Orthorhombic La2Cd4Zn2GaSn from first principles

This crystal was derived from LaAu2ZnGa (I-4m2) by replacing 50% of the Ga by Sn in an ordered pattern, then replacing Au by Cd.

Our DFT code relaxed the cell in r2SCAN, with our DFT code's soft PAW datasets, plane waves to 500 eV, Gaussian smearing of 0.1 eV. A copy was also relaxed with PBEsol (our DFT code).

Computing times, on virtual CPUs of a shared AMD EPYC server
Method | k-points | One run
r2SCAN (our DFT code) | 6×5×6 | 1.8 min on 1 CPU
PBEsol (our DFT code) | 6×5×6 | 62 s on 1 CPU
MS1 (VASP) | 6×5×6 | not given
LAK (VASP) | 6×5×6 | not given
HSE06 (our DFT code) | 6×5×6 | 73 s on 8 CPUs
HSE03 (our DFT code) | 6×5×6 | 65 s on 8 CPUs
One run is the wall time to compute the 10-atom cell from scratch, at fixed geometry with those k-points, plus any analysis of its bands, orbitals and charges, which differs between methods.

A machine-learned potential finds that this structure, once disturbed, distorts and gains at least 31 meV per atom. The density of states is a broadened average over interpolated bands, and can be 20% or more from the value at the Fermi level itself.

The crystal is orthorhombic (C222). Its primitive cell in POSCAR format:
La2Cd4Zn2GaSn
1.0
4.5519 4.5519 0
4.5736 -4.5736 0
-2.276 -2.276 -5.6972
Zn Sn Ga La Cd
2 1 1 2 4
Direct
0.5 0.75 0.5
0 0.25 0.5
0 0.75 0.5
0.5 0.25 0.5
0 0.9965 0
0.5 0.5035 0
0.1306 0.4885 0.2365
0.606 0.0115 0.2365
0.394 0.0115 0.7635
0.8694 0.4885 0.7635

Formation energy (eV/atom): r2SCAN gives −0.343, PBEsol gives −0.309
Volume per atom (Å³): r2SCAN gives 23.72, PBEsol gives 22.96
Density of states at E_F (states/eV per atom): r2SCAN gives 0.35, PBEsol gives 0.39
Highest phonon at Γ (cm⁻¹): r2SCAN gives 194, PBEsol gives 202

It has no band gap in r2SCAN. It has none in HSE06 or HSE03 either. The machine-learned potential PET-MAD-S 1.6 has no result, as it relaxes the crystal to another structure.

At 0 K, r2SCAN finds it unstable, with imaginary vibration at the zone centre (down to 30i cm⁻¹).